Relaxed structures: BaPbFeBiO6

In BaPbFeBiO6, the spins of the Fe atoms were started parallel, alternating in sign from one plane of Fe to the next, or absent. The atoms, the lattice and the sizes of the moments relaxed in each state.

BaPbFeBiO6 (F-43m), spins ferromagnetic, unstable to distortion according to a learned potential, relaxed in PBEsol (GPAW):
{"group": "F-43m", "cell": {"a": 8.207}, "sites": [["Ba", "4d", 0.25, 0.25, 0.75], ["Bi", "4a", 0, 0, 0], ["Fe", "4b", 0, 0, 0.5], ["O", "24f", 0, 0, 0.2711], ["Pb", "4c", 0.25, 0.25, 0.25]]}

BaPbFeBiO6 (started in F-43m), spins alternating (001) planes, relaxed in PBEsol (GPAW):
{"group": "I-4m2", "cell": {"a": 5.801, "c": 8.202}, "sites": [["Ba", "2c", 0, 0.5, 0.25], ["Bi", "2a", 0, 0, 0], ["Fe", "2b", 0, 0, 0.5], ["O", "4e", 0, 0, 0.2693], ["O", "8g", 0.2299, 0.2299, 0.5], ["Pb", "2d", 0, 0.5, 0.75]]}

BaPbFeBiO6 (started in F-43m), spins alternating (111) planes, relaxed in PBEsol (GPAW) (doubtful: the cells may differ in a second way, such as a distortion that only some of them made, so their differences needn't come from the stated change):
{"group": "R3m", "cell": {"a": 5.726, "c": 14.848}, "sites": [["Ba", "3a", 0, 0, 0.2531], ["Bi", "3a", 0, 0, 0.0073], ["Fe", "3a", 0, 0, 0.4985], ["O", "9b", 0.0122, 0.5061, 0.2316], ["O", "9b", 0.1798, 0.3597, 0.0888], ["Pb", "3a", 0, 0, 0.7799]]}

BaPbFeBiO6 (F-43m), no spin, relaxed in PBEsol (GPAW):
{"group": "F-43m", "cell": {"a": 8.163}, "sites": [["Ba", "4c", 0.25, 0.25, 0.25], ["Bi", "4a", 0, 0, 0], ["Fe", "4b", 0, 0, 0.5], ["O", "24f", 0, 0, 0.2701], ["Pb", "4d", 0.25, 0.25, 0.75]]}
